Crystal record: PtCu4Ag (C2/m)

This crystal was modelled from PtAu5 (C2/m) by replacing Au by Cu, then replacing 20% of the Cu by Ag in an ordered pattern.

Method
r2SCAN: meta-GGA DFT (VASP), gave the structure
PET-OMAD-S: machine-learned potential, relaxed for itself

Computing times, on virtual CPUs of a shared Intel Xeon server
Method | k-points | One run
r2SCAN (VASP) | 13×13×13 | 5.6 min on 16 CPUs
PET-OMAD-S | n/a | under 1 s on 1 CPU
One run is the wall time to compute the 6-atom cell from scratch, at fixed geometry with those k-points, plus any analysis of its bands, orbitals and charges, which differs between methods.

The density of states is a broadened average over interpolated bands, and can be 20% or more from the value at the Fermi level itself.

Structure
The crystal is monoclinic (C2/m). Its primitive cell in extended XYZ format, in Å:
6
Lattice="0 -2.757 0 -4.4361 1.3785 -0.1568 -1.4442 1.3785 -6.502" pbc="T T T"
Pt 0 0 0
Ag -2.94 1.379 -3.329
Cu -0.557 -1.379 -2.16
Cu -5.323 1.379 -4.499
Cu -3.454 0 -5.549
Cu -2.427 0 -1.109

Properties
Formation energy (eV/atom): r2SCAN gives −0.041, PET-OMAD-S gives −0.038
Volume per atom (Å³): r2SCAN gives 13.15, PET-OMAD-S gives 12.87
Bulk modulus (GPa): PET-OMAD-S gives 159
Density of states within 0.4 eV of E_F (states/eV per atom): r2SCAN gives 0.32

It has no band gap in r2SCAN, and the states at the Fermi level are mainly Cu d and Pt d. The force field EAM disagrees on the bulk modulus, giving 108 GPa.

Stability
At 0 K, PET-OMAD-S finds no imaginary vibration in a supercell of 48 atoms. Its r2SCAN energy of mixing from PtCu5 and PtAg5 in the C2/m structure is +26 meV/atom.